Relaxed structures: MgZr3Ti2

Films of MgZr3Ti2 with (110) faces were cut to different thicknesses. Each has the bulk's composition, and bare surfaces. Indices refer to the conventional cell of the ordered crystal (P4/mmm). The in-plane lattice was held at the bulk's, and all atoms relaxed.

MgZr3Ti2 (P4/mmm), relaxed in PBEsol:
{"group": "P4/mmm", "cell": {"a": 3.019, "c": 13.468}, "sites": [["Mg", "1a", 0, 0, 0], ["Ti", "2g", 0, 0, 0.342], ["Zr", "1d", 0.5, 0.5, 0.5], ["Zr", "2h", 0.5, 0.5, 0.1902]]}

The (110) surface of MgZr3Ti2 (P4/mmm), 4.3 Å film, relaxed in r2SCAN:
12
Lattice="13.7072 0 0 0 4.315 0 0 0 15.1314" pbc="T T F"
Zr 2.554 0 6.534
Zr 6.854 0 6.526
Zr 11.153 0 6.534
Mg 0 2.158 6.591
Ti 4.679 2.158 6.733
Ti 9.029 2.158 6.733
Ti 4.679 0 8.399
Ti 9.029 0 8.399
Mg 0 0 8.541
Zr 2.554 2.158 8.597
Zr 6.854 2.158 8.605
Zr 11.153 2.158 8.597

The (110) surface of MgZr3Ti2 (P4/mmm), 4.3 Å film, relaxed in PBEsol:
12
Lattice="13.4682 0 0 0 4.2693 0 0 0 15.1314" pbc="T T F"
Zr 2.529 0 6.543
Zr 6.734 0 6.53
Zr 10.94 0 6.543
Mg 0 2.135 6.572
Ti 4.605 2.135 6.727
Ti 8.864 2.135 6.727
Ti 4.605 0 8.404
Ti 8.864 0 8.404
Mg 0 0 8.56
Zr 2.529 2.135 8.588
Zr 6.734 2.135 8.601
Zr 10.94 2.135 8.588

The (110) surface of MgZr3Ti2 (P4/mmm), 6.4 Å film, relaxed in r2SCAN:
18
Lattice="13.7072 0 0 0 4.315 0 0 0 17.2628" pbc="T T F"
Mg 0 2.158 6.44
Zr 2.562 0 6.524
Zr 11.145 0 6.524
Zr 6.854 0 6.551
Ti 4.653 2.158 6.777
Ti 9.054 2.158 6.777
Mg 0 0 8.631
Ti 4.658 0 8.631
Ti 9.049 0 8.631
Zr 2.478 2.158 8.631
Zr 6.854 2.158 8.631
Zr 11.229 2.158 8.631
Ti 4.653 2.158 10.486
Ti 9.054 2.158 10.486
Zr 2.562 0 10.739
Zr 6.854 0 10.712
Zr 11.145 0 10.739
Mg 0 2.158 10.823

The (110) surface of MgZr3Ti2 (P4/mmm), 6.4 Å film, relaxed in PBEsol:
18
Lattice="13.4682 0 0 0 4.2693 0 0 0 17.2628" pbc="T T F"
Mg 0 2.135 6.409
Zr 2.549 0 6.547
Zr 10.919 0 6.547
Zr 6.734 0 6.56
Ti 4.566 2.135 6.803
Ti 8.902 2.135 6.803
Mg 0 0 8.631
Ti 4.575 0 8.631
Ti 8.893 0 8.631
Zr 2.358 2.135 8.631
Zr 6.734 2.135 8.631
Zr 11.11 2.135 8.631
Ti 4.566 2.135 10.46
Ti 8.902 2.135 10.46
Zr 2.549 0 10.716
Zr 6.734 0 10.703
Zr 10.919 0 10.716
Mg 0 2.135 10.854

The (110) surface of MgZr3Ti2 (P4/mmm), 8.5 Å film, relaxed in r2SCAN:
24
Lattice="13.7072 0 0 0 4.315 0 0 0 19.3942" pbc="T T F"
Zr 6.854 0 6.447
Zr 2.537 0 6.541
Zr 11.17 0 6.541
Mg 0 2.158 6.49
Ti 4.68 2.158 6.672
Ti 9.028 2.158 6.672
Ti 4.721 0 8.507
Ti 8.986 0 8.507
Mg 0 0 8.564
Zr 2.621 2.158 8.619
Zr 6.854 2.158 8.603
Zr 11.086 2.158 8.619
Zr 2.621 0 10.775
Zr 6.854 0 10.791
Zr 11.086 0 10.775
Mg 0 2.158 10.83
Ti 4.721 2.158 10.887
Ti 8.986 2.158 10.887
Ti 4.68 0 12.722
Ti 9.028 0 12.722
Mg 0 0 12.904
Zr 2.537 2.158 12.854
Zr 6.854 2.158 12.947
Zr 11.17 2.158 12.854

The (110) surface of MgZr3Ti2 (P4/mmm), 8.5 Å film, relaxed in PBEsol:
24
Lattice="13.4682 0 0 0 4.2693 0 0 0 19.3942" pbc="T T F"
Zr 6.734 0 6.49
Mg 0 2.135 6.451
Zr 2.516 0 6.555
Zr 10.952 0 6.555
Ti 4.596 2.135 6.708
Ti 8.872 2.135 6.708
Ti 4.649 0 8.538
Ti 8.819 0 8.538
Mg 0 0 8.562
Zr 2.55 2.135 8.619
Zr 6.734 2.135 8.625
Zr 10.918 2.135 8.619
Zr 2.55 0 10.775
Zr 6.734 0 10.769
Zr 10.918 0 10.775
Mg 0 2.135 10.833
Ti 4.649 2.135 10.856
Ti 8.819 2.135 10.856
Ti 4.596 0 12.686
Ti 8.872 0 12.686
Zr 2.516 2.135 12.839
Zr 10.952 2.135 12.839
Mg 0 0 12.943
Zr 6.734 2.135 12.904
